Relaxed structures: Ca6Cd2N

Biaxial strain was applied to Ca6Cd2N in the (111) plane. Positive strain is tensile. Indices refer to the conventional cell of the ordered crystal (Fm-3m). The atoms and the rest of the lattice relaxed, so that the only stress is the imposed one.

Ca6Cd2N (Fm-3m), -1% biaxial strain in the (111) plane, relaxed in r2SCAN (our DFT code):
{"group": "R-3m", "cell": {"a": 7.07, "c": 17.572}, "sites": [["Ca", "18h", 0.0152, 0.5076, 0.7458], ["Cd", "6c", 0, 0, 0.2495], ["N", "3a", 0, 0, 0]]}

Ca6Cd2N (Fm-3m), -1% biaxial strain in the (111) plane, relaxed in PBEsol (our DFT code):
{"group": "R-3m", "cell": {"a": 6.983, "c": 17.362}, "sites": [["Ca", "18h", 0.0143, 0.5071, 0.7461], ["Cd", "6c", 0, 0, 0.2494], ["N", "3a", 0, 0, 0]]}

Ca6Cd2N (Fm-3m), -1% biaxial strain in the (111) plane, relaxed in BEEF-vdW (VASP):
{"group": "R-3m", "cell": {"a": 7.15, "c": 17.766}, "sites": [["Ca", "18h", 0.0145, 0.5073, 0.746], ["Cd", "6c", 0, 0, 0.2494], ["N", "3a", 0, 0, 0]]}

Ca6Cd2N (Fm-3m), -1% biaxial strain in the (111) plane, relaxed in HSE06 (our DFT code):
{"group": "R-3m", "cell": {"a": 7.121, "c": 17.69}, "sites": [["Ca", "18h", 0.016, 0.508, 0.7456], ["Cd", "6c", 0, 0, 0.2495], ["N", "3a", 0, 0, 0]]}

Ca6Cd2N (Fm-3m), -0.5% biaxial strain in the (111) plane, relaxed in r2SCAN (our DFT code):
{"group": "R-3m", "cell": {"a": 7.106, "c": 17.532}, "sites": [["Ca", "18h", 0.0158, 0.5079, 0.7459], ["Cd", "6c", 0, 0, 0.2497], ["N", "3a", 0, 0, 0]]}

Ca6Cd2N (Fm-3m), -0.5% biaxial strain in the (111) plane, relaxed in PBEsol (our DFT code):
{"group": "R-3m", "cell": {"a": 7.018, "c": 17.32}, "sites": [["Ca", "18h", 0.0148, 0.5074, 0.7461], ["Cd", "6c", 0, 0, 0.2497], ["N", "3a", 0, 0, 0]]}

Ca6Cd2N (Fm-3m), -0.5% biaxial strain in the (111) plane, relaxed in BEEF-vdW (VASP):
{"group": "R-3m", "cell": {"a": 7.186, "c": 17.729}, "sites": [["Ca", "18h", 0.0151, 0.5075, 0.746], ["Cd", "6c", 0, 0, 0.2497], ["N", "3a", 0, 0, 0]]}

Ca6Cd2N (Fm-3m), -0.5% biaxial strain in the (111) plane, relaxed in HSE06 (our DFT code):
{"group": "R-3m", "cell": {"a": 7.157, "c": 17.655}, "sites": [["Ca", "18h", 0.0166, 0.5083, 0.7456], ["Cd", "6c", 0, 0, 0.2498], ["N", "3a", 0, 0, 0]]}

Ca6Cd2N (Fm-3m), +0.5% biaxial strain in the (111) plane, relaxed in r2SCAN (our DFT code):
{"group": "R-3m", "cell": {"a": 7.177, "c": 17.448}, "sites": [["Ca", "18h", 0.0169, 0.5085, 0.746], ["Cd", "6c", 0, 0, 0.2503], ["N", "3a", 0, 0, 0]]}

Ca6Cd2N (Fm-3m), +0.5% biaxial strain in the (111) plane, relaxed in PBEsol (our DFT code):
{"group": "R-3m", "cell": {"a": 7.089, "c": 17.232}, "sites": [["Ca", "18h", 0.0159, 0.508, 0.7462], ["Cd", "6c", 0, 0, 0.2503], ["N", "3a", 0, 0, 0]]}

Ca6Cd2N (Fm-3m), +0.5% biaxial strain in the (111) plane, relaxed in BEEF-vdW (VASP):
{"group": "R-3m", "cell": {"a": 7.258, "c": 17.649}, "sites": [["Ca", "18h", 0.0162, 0.5081, 0.7462], ["Cd", "6c", 0, 0, 0.2503], ["N", "3a", 0, 0, 0]]}

Ca6Cd2N (Fm-3m), +0.5% biaxial strain in the (111) plane, relaxed in HSE06 (our DFT code):
{"group": "R-3m", "cell": {"a": 7.228, "c": 17.579}, "sites": [["Ca", "18h", 0.0178, 0.5089, 0.7458], ["Cd", "6c", 0, 0, 0.2502], ["N", "3a", 0, 0, 0]]}

Ca6Cd2N (Fm-3m), +1% biaxial strain in the (111) plane, relaxed in r2SCAN (our DFT code):
{"group": "R-3m", "cell": {"a": 7.213, "c": 17.403}, "sites": [["Ca", "18h", 0.0175, 0.5088, 0.7461], ["Cd", "6c", 0, 0, 0.2505], ["N", "3a", 0, 0, 0]]}

Ca6Cd2N (Fm-3m), +1% biaxial strain in the (111) plane, relaxed in PBEsol (our DFT code):
{"group": "R-3m", "cell": {"a": 7.124, "c": 17.186}, "sites": [["Ca", "18h", 0.0165, 0.5083, 0.7463], ["Cd", "6c", 0, 0, 0.2506], ["N", "3a", 0, 0, 0]]}

Ca6Cd2N (Fm-3m), +1% biaxial strain in the (111) plane, relaxed in BEEF-vdW (VASP):
{"group": "R-3m", "cell": {"a": 7.294, "c": 17.607}, "sites": [["Ca", "18h", 0.0168, 0.5084, 0.7462], ["Cd", "6c", 0, 0, 0.2506], ["N", "3a", 0, 0, 0]]}

Ca6Cd2N (Fm-3m), +1% biaxial strain in the (111) plane, relaxed in HSE06 (our DFT code):
{"group": "R-3m", "cell": {"a": 7.264, "c": 17.538}, "sites": [["Ca", "18h", 0.0184, 0.5092, 0.7459], ["Cd", "6c", 0, 0, 0.2505], ["N", "3a", 0, 0, 0]]}

Ca6Cd2N (Fm-3m), +1% biaxial strain in the (111) plane, other dimensions held, relaxed in r2SCAN (our DFT code):
{"group": "R-3m", "cell": {"a": 7.213, "c": 17.493}, "sites": [["Ca", "18h", 0.0175, 0.5088, 0.7459], ["Cd", "6c", 0, 0, 0.2503], ["N", "3a", 0, 0, 0]]}

Ca6Cd2N (Fm-3m), +1% biaxial strain in the (111) plane, other dimensions held, relaxed in PBEsol (our DFT code):
{"group": "R-3m", "cell": {"a": 7.124, "c": 17.277}, "sites": [["Ca", "18h", 0.0165, 0.5083, 0.7461], ["Cd", "6c", 0, 0, 0.2503], ["N", "3a", 0, 0, 0]]}

Ca6Cd2N (Fm-3m), +1% biaxial strain in the (111) plane, other dimensions held, relaxed in BEEF-vdW (VASP):
{"group": "R-3m", "cell": {"a": 7.294, "c": 17.69}, "sites": [["Ca", "18h", 0.0168, 0.5084, 0.7461], ["Cd", "6c", 0, 0, 0.2504], ["N", "3a", 0, 0, 0]]}

Ca6Cd2N (Fm-3m), +1% biaxial strain in the (111) plane, other dimensions held, relaxed in HSE06 (our DFT code):
{"group": "R-3m", "cell": {"a": 7.264, "c": 17.618}, "sites": [["Ca", "18h", 0.0184, 0.5092, 0.7457], ["Cd", "6c", 0, 0, 0.2503], ["N", "3a", 0, 0, 0]]}
